Relaxed structures: ZrTi2Te6

In ZrTi2Te6, one Ti atom in 6 was replaced by Mo, In or Ta. All runs used one cell of 27 atoms, in which the atoms and the lattice relaxed.

ZrTi2Te6 (P-31m), relaxed in rev-vdW-DF2 (VASP):
{"group": "P-31m", "cell": {"a": 6.611, "c": 6.571}, "sites": [["Te", "6k", 0, 0.3439, 0.2665], ["Ti", "2c", "1/3", "2/3", 0], ["Zr", "1a", 0, 0, 0]]}

Mo substituting for Ti in ZrTi2Te6 (P-31m), 1 in 6, relaxed in r2SCAN+rVV10 (VASP):
{"group": "R32", "cell": {"a": 11.47, "c": 20.098}, "sites": [["Mo", "3b", 0, 0, 0.5], ["Te", "18f", 0.1021, 0.2171, 0.4123], ["Te", "18f", 0.1041, 0.2191, 0.0802], ["Te", "18f", 0.1051, 0.2194, 0.7476], ["Ti", "6c", 0, 0, 0.1669], ["Ti", "9e", 0, 0.3293, 0.5], ["Zr", "9e", 0, 0.6712, 0.5]]}

Mo substituting for Ti in ZrTi2Te6 (P-31m), 1 in 6, relaxed in rev-vdW-DF2 (VASP):
{"group": "R32", "cell": {"a": 11.356, "c": 19.811}, "sites": [["Mo", "3b", 0, 0, 0.5], ["Te", "18f", 0.1024, 0.2173, 0.4095], ["Te", "18f", 0.1045, 0.2195, 0.0776], ["Te", "18f", 0.1051, 0.2194, 0.7454], ["Ti", "6c", 0, 0, 0.1665], ["Ti", "9e", 0, 0.3286, 0.5], ["Zr", "9e", 0, 0.6717, 0.5]]}

In substituting for Ti in ZrTi2Te6 (P-31m), 1 in 6, relaxed in r2SCAN+rVV10 (VASP):
{"group": "R32", "cell": {"a": 11.739, "c": 19.954}, "sites": [["In", "3b", 0, 0, 0.5], ["Te", "18f", 0.0999, 0.542, 0.0792], ["Te", "18f", 0.1033, 0.2181, 0.0811], ["Te", "18f", 0.1048, 0.2171, 0.7477], ["Ti", "6c", 0, 0, 0.166], ["Ti", "9e", 0, 0.34, 0.5], ["Zr", "9e", 0, 0.6676, 0.5]]}

In substituting for Ti in ZrTi2Te6 (P-31m), 1 in 6, relaxed in rev-vdW-DF2 (VASP):
{"group": "R32", "cell": {"a": 11.634, "c": 19.635}, "sites": [["In", "3b", 0, 0, 0.5], ["Te", "18f", 0.0967, 0.5406, 0.0769], ["Te", "18f", 0.1034, 0.218, 0.0785], ["Te", "18f", 0.1047, 0.2164, 0.7443], ["Ti", "6c", 0, 0, 0.1661], ["Ti", "9e", 0, 0.3414, 0.5], ["Zr", "9e", 0, 0.6643, 0.5]]}

Ta substituting for Ti in ZrTi2Te6 (P-31m), 1 in 6, relaxed in r2SCAN+rVV10 (VASP):
{"group": "R32", "cell": {"a": 11.551, "c": 20.111}, "sites": [["Ta", "3b", 0, 0, 0.5], ["Te", "18f", 0.1039, 0.2188, 0.0806], ["Te", "18f", 0.1039, 0.2185, 0.7473], ["Te", "18f", 0.1044, 0.2196, 0.4132], ["Ti", "6c", 0, 0, 0.1661], ["Ti", "9e", 0, 0.3339, 0.5], ["Zr", "9e", 0, 0.6662, 0.5]]}

Ta substituting for Ti in ZrTi2Te6 (P-31m), 1 in 6, relaxed in rev-vdW-DF2 (VASP):
{"group": "R32", "cell": {"a": 11.419, "c": 19.82}, "sites": [["Ta", "3b", 0, 0, 0.5], ["Te", "18f", 0.1042, 0.219, 0.0779], ["Te", "18f", 0.1042, 0.2187, 0.7448], ["Te", "18f", 0.1048, 0.22, 0.4103], ["Ti", "6c", 0, 0, 0.1662], ["Ti", "9e", 0, 0.3333, 0.5], ["Zr", "9e", 0, 0.6669, 0.5]]}
